Relaxed structures: TaO

A uniaxial stress strained TaO along [001]. Positive strain is tensile. The atoms and the rest of the lattice relaxed, so that the only stress is the imposed one.

TaO (P4/nmm), relaxed in AM05 (SIESTA):
{"group": "P4/nmm", "origin": 2, "cell": {"a": 2.846, "c": 5.551}, "sites": [["O", "2c", 0.25, 0.25, 0.135], ["Ta", "2c", 0.25, 0.25, 0.7106]]}

TaO (P4/nmm), -1.2% uniaxial strain along [001], relaxed in r2SCAN (our DFT code):
{"group": "P4/nmm", "origin": 2, "cell": {"a": 2.858, "c": 5.567}, "sites": [["O", "2c", 0.25, 0.25, 0.1362], ["Ta", "2c", 0.25, 0.25, 0.7125]]}

TaO (P4/nmm), -1.2% uniaxial strain along [001], relaxed in PBEsol (our DFT code):
{"group": "P4/nmm", "origin": 2, "cell": {"a": 2.852, "c": 5.507}, "sites": [["O", "2c", 0.25, 0.25, 0.1353], ["Ta", "2c", 0.25, 0.25, 0.7117]]}

TaO (P4/nmm), -1.2% uniaxial strain along [001], relaxed in LDA (VASP):
{"group": "P4/nmm", "origin": 2, "cell": {"a": 2.843, "c": 5.452}, "sites": [["O", "2c", 0.25, 0.25, 0.1349], ["Ta", "2c", 0.25, 0.25, 0.7129]]}

TaO (P4/nmm), -1.2% uniaxial strain along [001], relaxed in optPBE-vdW (VASP):
{"group": "P4/nmm", "origin": 2, "cell": {"a": 2.891, "c": 5.596}, "sites": [["O", "2c", 0.25, 0.25, 0.1366], ["Ta", "2c", 0.25, 0.25, 0.7106]]}

TaO (P4/nmm), -1.2% uniaxial strain along [001], relaxed in AM05 (SIESTA):
{"group": "P4/nmm", "origin": 2, "cell": {"a": 2.854, "c": 5.483}, "sites": [["O", "2c", 0.25, 0.25, 0.1337], ["Ta", "2c", 0.25, 0.25, 0.7112]]}

TaO (P4/nmm), +1.2% uniaxial strain along [001], relaxed in r2SCAN (our DFT code):
{"group": "P4/nmm", "origin": 2, "cell": {"a": 2.842, "c": 5.703}, "sites": [["O", "2c", 0.25, 0.25, 0.1407], ["Ta", "2c", 0.25, 0.25, 0.7103]]}

TaO (P4/nmm), +1.2% uniaxial strain along [001], relaxed in PBEsol (our DFT code):
{"group": "P4/nmm", "origin": 2, "cell": {"a": 2.836, "c": 5.641}, "sites": [["O", "2c", 0.25, 0.25, 0.1391], ["Ta", "2c", 0.25, 0.25, 0.7099]]}

TaO (P4/nmm), +1.2% uniaxial strain along [001], relaxed in LDA (VASP):
{"group": "P4/nmm", "origin": 2, "cell": {"a": 2.827, "c": 5.584}, "sites": [["O", "2c", 0.25, 0.25, 0.1379], ["Ta", "2c", 0.25, 0.25, 0.7115]]}

TaO (P4/nmm), +1.2% uniaxial strain along [001], relaxed in optPBE-vdW (VASP):
{"group": "P4/nmm", "origin": 2, "cell": {"a": 2.874, "c": 5.732}, "sites": [["O", "2c", 0.25, 0.25, 0.1409], ["Ta", "2c", 0.25, 0.25, 0.7086]]}

TaO (P4/nmm), +1.2% uniaxial strain along [001], relaxed in AM05 (SIESTA):
{"group": "P4/nmm", "origin": 2, "cell": {"a": 2.839, "c": 5.616}, "sites": [["O", "2c", 0.25, 0.25, 0.1366], ["Ta", "2c", 0.25, 0.25, 0.7097]]}

TaO (P4/nmm), +2.4% uniaxial strain along [001], relaxed in r2SCAN (our DFT code):
{"group": "P4/nmm", "origin": 2, "cell": {"a": 2.834, "c": 5.77}, "sites": [["O", "2c", 0.25, 0.25, 0.1435], ["Ta", "2c", 0.25, 0.25, 0.7087]]}

TaO (P4/nmm), +2.4% uniaxial strain along [001], relaxed in PBEsol (our DFT code):
{"group": "P4/nmm", "origin": 2, "cell": {"a": 2.829, "c": 5.708}, "sites": [["O", "2c", 0.25, 0.25, 0.142], ["Ta", "2c", 0.25, 0.25, 0.7084]]}

TaO (P4/nmm), +2.4% uniaxial strain along [001], relaxed in LDA (VASP):
{"group": "P4/nmm", "origin": 2, "cell": {"a": 2.82, "c": 5.65}, "sites": [["O", "2c", 0.25, 0.25, 0.1402], ["Ta", "2c", 0.25, 0.25, 0.7104]]}

TaO (P4/nmm), +2.4% uniaxial strain along [001], relaxed in optPBE-vdW (VASP):
{"group": "P4/nmm", "origin": 2, "cell": {"a": 2.867, "c": 5.8}, "sites": [["O", "2c", 0.25, 0.25, 0.1438], ["Ta", "2c", 0.25, 0.25, 0.7071]]}

TaO (P4/nmm), +2.4% uniaxial strain along [001], relaxed in AM05 (SIESTA):
{"group": "P4/nmm", "origin": 2, "cell": {"a": 2.831, "c": 5.683}, "sites": [["O", "2c", 0.25, 0.25, 0.1388], ["Ta", "2c", 0.25, 0.25, 0.7087]]}

TaO (P4/nmm), +2.4% uniaxial strain along [001], other dimensions held, relaxed in r2SCAN (our DFT code):
{"group": "P4/nmm", "origin": 2, "cell": {"a": 2.85, "c": 5.77}, "sites": [["O", "2c", 0.25, 0.25, 0.1435], ["Ta", "2c", 0.25, 0.25, 0.7092]]}

TaO (P4/nmm), +2.4% uniaxial strain along [001], other dimensions held, relaxed in PBEsol (our DFT code):
{"group": "P4/nmm", "origin": 2, "cell": {"a": 2.844, "c": 5.708}, "sites": [["O", "2c", 0.25, 0.25, 0.1421], ["Ta", "2c", 0.25, 0.25, 0.7089]]}

TaO (P4/nmm), +2.4% uniaxial strain along [001], other dimensions held, relaxed in LDA (VASP):
{"group": "P4/nmm", "origin": 2, "cell": {"a": 2.835, "c": 5.65}, "sites": [["O", "2c", 0.25, 0.25, 0.1403], ["Ta", "2c", 0.25, 0.25, 0.7109]]}

TaO (P4/nmm), +2.4% uniaxial strain along [001], other dimensions held, relaxed in optPBE-vdW (VASP):
{"group": "P4/nmm", "origin": 2, "cell": {"a": 2.883, "c": 5.8}, "sites": [["O", "2c", 0.25, 0.25, 0.1439], ["Ta", "2c", 0.25, 0.25, 0.7075]]}

TaO (P4/nmm), +2.4% uniaxial strain along [001], other dimensions held, relaxed in AM05 (SIESTA):
{"group": "P4/nmm", "origin": 2, "cell": {"a": 2.846, "c": 5.683}, "sites": [["O", "2c", 0.25, 0.25, 0.1391], ["Ta", "2c", 0.25, 0.25, 0.7091]]}
